Relaxed structures: Ga2AlPAs2

One point defect at a time was put into Ga2AlPAs2: Al vacancy; As-on-Ga antisite (next to 4 As); Ga-on-As antisite (next to 4 Ga). The perfect cell has 24 atoms. Its lattice was held, and the atoms relaxed.

A neutral Al vacancy in Ga2AlPAs2 (P3m1), 24-atom cell, relaxed in PBEsol (VASP):
{"group": "P3m1", "cell": {"a": 7.913, "c": 9.688}, "sites": [["Al", "3d", 0.0046, 0.5023, 0.3304], ["As", "1b", "1/3", "2/3", 0.7471], ["As", "1c", "2/3", "1/3", 0.415], ["As", "3d", 0.1504, 0.3008, 0.4052], ["As", "3d", 0.3297, 0.1649, 0.755], ["Ga", "1b", "1/3", "2/3", 0.0046], ["Ga", "1c", "2/3", "1/3", 0.6709], ["Ga", "3d", 0.1652, 0.3304, 0.6579], ["Ga", "3d", 0.325, 0.1625, 0.013], ["P", "1a", 0, 0, 0.101], ["P", "3d", 0.5002, 0.0003, 0.0832]]}

A neutral As-on-Ga antisite (next to 4 As) in Ga2AlPAs2 (P3m1), 24-atom cell, relaxed in PBEsol (VASP):
{"group": "P3m1", "cell": {"a": 7.913, "c": 9.688}, "sites": [["Al", "1b", "1/3", "2/3", 0.3314], ["Al", "3d", 0.3364, 0.1682, 0.3232], ["As", "1a", 0, 0, 0.394], ["As", "1a", 0, 0, 0.6665], ["As", "1c", "2/3", "1/3", 0.7512], ["As", "3d", 0.1733, 0.3467, 0.7601], ["As", "3d", 0.5005, 0.001, 0.414], ["Ga", "1c", "2/3", "1/3", 0.0018], ["Ga", "3d", 0.1676, 0.3351, 0.0125], ["Ga", "3d", 0.5011, 0.0022, 0.6652], ["P", "1b", "1/3", "2/3", 0.0893], ["P", "3d", 0.3364, 0.1682, 0.0802]]}

A neutral Ga-on-As antisite (next to 4 Ga) in Ga2AlPAs2 (P3m1), 24-atom cell, relaxed in PBEsol (VASP):
{"group": "P3m1", "cell": {"a": 7.913, "c": 9.688}, "sites": [["Al", "1c", "2/3", "1/3", 0.321], ["Al", "3d", 0.1684, 0.3367, 0.3282], ["As", "1b", "1/3", "2/3", 0.4197], ["As", "3d", 0.3353, 0.1677, 0.4101], ["As", "3d", 0.5006, 0.0012, 0.7537], ["Ga", "1a", 0, 0, 0.0101], ["Ga", "1a", 0, 0, 0.7635], ["Ga", "1b", "1/3", "2/3", 0.6702], ["Ga", "3d", 0.0016, 0.5008, 0.0075], ["Ga", "3d", 0.3313, 0.1657, 0.6607], ["P", "1c", "2/3", "1/3", 0.0786], ["P", "3d", 0.1675, 0.335, 0.0855]]}
